Crystal record: TaVTi2O8 (Immm)

TaVTi2O8 was modelled from TaNbO4 (Cmmm; itself made from NbO2 by substitution) by replacing Nb by Ti, then replacing 50% of the Ta by V in an ordered pattern.

How was it computed?
VASP relaxed the cell in PBE, with PBE PAW potentials (O, Ti_sv, V_sv, Ta_pv), a 520 eV cutoff, Gaussian smearing of 0.1 eV. That geometry also served for r2SCAN (VASP). A copy was also relaxed with the machine-learned potential PET-OMat-S.

Computing times, on virtual CPUs of a shared server
Method | k-points | One run
PBE (VASP) | 7×7×7 | 3.1 min on 8 CPUs
r2SCAN (VASP) | 7×7×7 | 4.2 min on 12 CPUs
PET-OMat-S | n/a | under 1 s on 1 CPU
One run is the wall time to compute the 12-atom cell from scratch, at fixed geometry with those k-points, plus any analysis of its bands, orbitals and charges, which differs between methods.

The spins were started parallel, and another order may lie lower.

Where are the atoms?
The crystal is orthorhombic (Immm). Its primitive cell in POSCAR format:
TaVTi2O8
1.0
-3.2949 -3.3271 -2.9942
-3.2949 3.3271 -2.9942
3.2949 3.3271 -2.9942
O Ti V Ta
8 2 1 1
Direct
0.8018 0.6991 0.5009
0.3 0.6991 0.9991
0.75 0.1958 0.5542
0.25 0.1949 0.0551
0.2 0.3009 0.5009
0.6982 0.3009 0.9991
0.75 0.8042 0.9458
0.25 0.8051 0.4449
0.9949 0 0.9949
0.5051 0 0.5051
0.75 0.5 0.25
0.25 0.5 0.75

What is known of its stability?
At 0 K, PET-OMat-S finds it unstable, with imaginary vibration at the zone centre (down to 82i cm⁻¹). Its PBE energy of mixing from TaTiO4 and VTiO4 in the Cmmm structure is −60 meV/atom.

What does the calculation predict?
Band gap (eV): PBE gives 0.00, r2SCAN gives 0.26
Formation energy (eV/atom): PBE gives −2.829
Spin moment per atom (μB): PBE gives 0.17, r2SCAN gives 0.17
Volume per atom (Å³): PBE gives 10.94, PET-OMat-S gives 11.11

It has no band gap in PBE, and the states at the Fermi level are mainly V d.